Magnetic moments of SmCoIn (Pnma)

The starting structure is that of EuPtCd (Pnma), with Eu replaced by Sm, Pt replaced by Co, and Cd replaced by In.

VASP relaxed the atoms and the lattice in PBE, with PBE PAW potentials (Co, In_d, Sm_3), a 520 eV cutoff, Gaussian smearing of 0.1 eV and 4×6×3 k-points along the computed cell's own vectors. The spins are collinear and spin–orbit coupling is left out, so no moment has an orbital part. An atom's moment is the part within a sphere round it, so the atoms' moments needn't add up to the cell's.

Computing times, on virtual CPUs of a shared Intel Xeon server
Method | k-points | Work | Runs | Total CPU time
PBE (VASP) | 4×6×3 | 1 cell of 12 atoms, relaxed | 8 | 11 h
A total includes any relaxation, mostly from another method's geometry, and further runs for band edges, spin states, other properties or references, whose cells and meshes can differ.

The 4f electrons of Sm are frozen in the core, as in Sm³⁺, so no computed moment includes theirs. By Hund's rules the free ion has 0.71 μB, from spin and orbit together, and a crystal's field can lower that. The PBE formation energy is against the pure elements, each relaxed by the same method, and has no fitted corrections. In a test on known compounds, such values lay typically 0.05 eV per atom from measured enthalpies, and over 0.18 in one case of ten. It doesn't show whether the crystal is stable against other compounds.

The crystal is orthorhombic, Pnma (No. 62), with a = 7.113 Å, b = 4.141 Å, c = 8.504 Å. These and the sites are of the conventional cell, and the computed one has 12 atoms.

Element | Site | Position | Spin moment in PBE, without the 4f electrons of Sm (μB)
Co | 4c | 0.2402, 3/4, 0.3628 | 0.00
In | 4c | 0.1476, 1/4, 0.5573 | 0.00
Sm | 4c | 0.0305, 1/4, 0.1802 | 0.00

Property | Method and value
Net spin moment of the 12-atom cell, without the 4f electrons of Sm | PBE gives 0.00 μB
Formation energy | PBE gives −0.270 eV/atom
Volume | PBE gives 20.87 Å³ per atom

In PBE the state given has no atom with a moment of 0.1 μB or more, and no gap or one of under 0.1 eV. Its spins started with sizes of 2.5 μB on Co. The crystal was first relaxed from a start with parallel spins, and two other patterns of signs were then tried at that geometry. Both ended with much the same moments as the first. An order that wasn't tried may lie lower. The relaxation kept the symmetry of the atoms and their starting spins. Any distortions of under 0.02 Å were then averaged out.